Trigonal Zr3AlCN from first principles

Zr3AlCN was modelled from Ti3AlCN (P-3m1) by replacing Ti by Zr.

The geometry is from r2SCAN (our DFT code, 500 eV cutoff) under symmetry constraints. Values from PBEsol (our DFT code) follow a separate relaxation.

Computing times, on virtual CPUs of a shared AMD EPYC server
Method | k-points | One run
r2SCAN (our DFT code) | 11×11×2 | 36 s on 1 CPU
PBEsol (our DFT code) | 11×11×2 | 22 s on 1 CPU
SCAN+rVV10 (VASP) | 11×11×2 | not given
r2SCAN+SOC (our DFT code) | 11×11×2 | 1.7 min on 1 CPU
HSE06 (our DFT code) | 10×10×2 | 46 s on 6 CPUs
HISS (our DFT code) | 10×10×2 | 44 s on 6 CPUs
One run is the wall time to compute the 12-atom cell from scratch, at fixed geometry with those k-points, plus any analysis of its bands, orbitals and charges, which differs between methods.

The formation energy's elemental references include diamond-cubic C. The resistivity is only the part that phonons cause in a perfect, ordered crystal, by the Boltzmann equation with harmonic phonons and no thermal expansion. In tests, half of 74 compounds measured 1.1 to 2 times r2SCAN's value, or 1.2 to 2.1 times PBEsol's, in part from their defects. A quarter measured more, carbides often several times as much, and a few about a third less than was computed. The mean over directions is the inverse of the mean conductivity, and is near a polycrystal's value.

data_Zr3AlCN
_symmetry_space_group_name_H-M 'P-3m1'
_symmetry_Int_Tables_number 164
_cell_length_a 3.292
_cell_length_b 3.292
_cell_length_c 19.766
_cell_angle_alpha 90
_cell_angle_beta 90
_cell_angle_gamma 120
loop_
_atom_site_label
_atom_site_fract_x
_atom_site_fract_y
_atom_site_fract_z
C1 0.6667 0.3333 0.4282
N1 0.6667 0.3333 0.0657
Al1 0 0 0.2468
Zr1 0 0 0
Zr2 0 0 0.5
Zr3 0.3333 0.6667 0.1305
Zr4 0.3333 0.6667 0.3676

Property | Method and value
Formation energy (eV/atom) | r2SCAN gives −1.164, PBEsol gives −1.118
Volume per atom (Å³) | r2SCAN gives 15.46, PBEsol gives 15.13
Resistivity from phonons at 300 K (mean over directions), in μΩ cm | r2SCAN gives 63.6, PBEsol gives 70.2
Bulk modulus (GPa) | PBEsol gives 161

It has no band gap in r2SCAN, and the states at the Fermi level are mainly Zr d. It has none in HSE06 or HISS either.

At 0 K, r2SCAN finds no imaginary vibration in a supercell of 600 atoms.